Relaxed structures: In2GaAsSb2

Hydrostatic pressure was applied to In2GaAsSb2. The atoms and the lattice relaxed at each pressure.

In2GaAsSb2 (P3m1), at 1.5 GPa, relaxed in PBE (VASP):
{"group": "P3m1", "cell": {"a": 4.443, "c": 10.895}, "sites": [["As", "1c", "2/3", "1/3", 0.4156], ["Ga", "1a", 0, 0, 0.0009], ["In", "1b", "1/3", "2/3", 0.3397], ["In", "1c", "2/3", "1/3", 0.6585], ["Sb", "1a", 0, 0, 0.7569], ["Sb", "1b", "1/3", "2/3", 0.0784]]}

In2GaAsSb2 (P3m1), at 3 GPa, relaxed in PBE (VASP):
{"group": "P3m1", "cell": {"a": 4.4, "c": 10.795}, "sites": [["As", "1c", "2/3", "1/3", 0.4152], ["Ga", "1a", 0, 0, 0.0013], ["In", "1b", "1/3", "2/3", 0.3396], ["In", "1c", "2/3", "1/3", 0.6581], ["Sb", "1a", 0, 0, 0.7573], ["Sb", "1b", "1/3", "2/3", 0.0784]]}

In2GaAsSb2 (P3m1), at 4.5 GPa, relaxed in PBE (VASP):
{"group": "P3m1", "cell": {"a": 4.363, "c": 10.708}, "sites": [["As", "1c", "2/3", "1/3", 0.4148], ["Ga", "1a", 0, 0, 0.0017], ["In", "1b", "1/3", "2/3", 0.3396], ["In", "1c", "2/3", "1/3", 0.6578], ["Sb", "1a", 0, 0, 0.7577], ["Sb", "1b", "1/3", "2/3", 0.0784]]}

In2GaAsSb2 (P3m1), at 6 GPa, relaxed in PBE (VASP):
{"group": "P3m1", "cell": {"a": 4.329, "c": 10.63}, "sites": [["As", "1c", "2/3", "1/3", 0.4145], ["Ga", "1a", 0, 0, 0.002], ["In", "1b", "1/3", "2/3", 0.3395], ["In", "1c", "2/3", "1/3", 0.6575], ["Sb", "1a", 0, 0, 0.7581], ["Sb", "1b", "1/3", "2/3", 0.0785]]}
